KInS2 (I-42d)

The starting structure is that of KInSe2 (I-42d), with Se replaced by S.

Method
GPAW relaxed the cell in PBEsol, with GPAW's PBE PAW data sets, plane waves to 550 eV, Gaussian smearing of 0.02 eV. That geometry also served for the hybrid HSE06@PBE (GPAW). A copy was also relaxed with the machine-learned potential PET-OMAD-S.

Computing times, on virtual CPUs of a shared server
Method | k-points | One run
PBEsol (GPAW) | 5×5×5 | 4.7 min on 2 CPUs
HSE06@PBE (GPAW) | 3×3×3 | 2.7 min on 2 CPUs
PET-OMAD-S | n/a | under 1 s on 1 CPU
One run is the wall time to compute the 8-atom cell from scratch, at fixed geometry with those k-points, plus any analysis of its bands, orbitals and charges, which differs between methods.

The formation energy's elemental references include the S8 molecule.

Structure
The crystal is tetragonal (I-42d). Its primitive cell in POSCAR format:
KInS2
1.0
-3.5801 3.5801 4.386
3.5801 -3.5801 4.386
3.5801 3.5801 -4.386
S K In
4 2 2
Direct
0.375 0.4457 0.5707
0.875 0.8043 0.4293
0.5543 0.125 0.9293
0.1957 0.625 0.0707
0 0 0
0.75 0.25 0.5
0.5 0.5 0
0.25 0.75 0.5

K has 4 S at 3.11 Å; In has 4 S at 2.46 Å.

Properties
Band gap (eV): PBEsol gives 1.90, HSE06@PBE gives 2.90
Formation energy (eV/atom): PBEsol gives −0.941, PET-OMAD-S gives −0.926
Volume per atom (Å³): PBEsol gives 28.11, PET-OMAD-S gives 28.41
Harmonic-mean electron mass (m_e): PBEsol gives 0.314
Harmonic-mean hole mass (m_e): PBEsol gives 0.72
Highest TO phonon at Γ (cm⁻¹): PBEsol gives 339, PET-OMAD-S gives 336

In PBEsol the gap is direct; the valence edge is mainly S p; the conduction edge is mainly S s, S p and In s.

Stability
At 0 K, PBEsol finds it unstable against strain.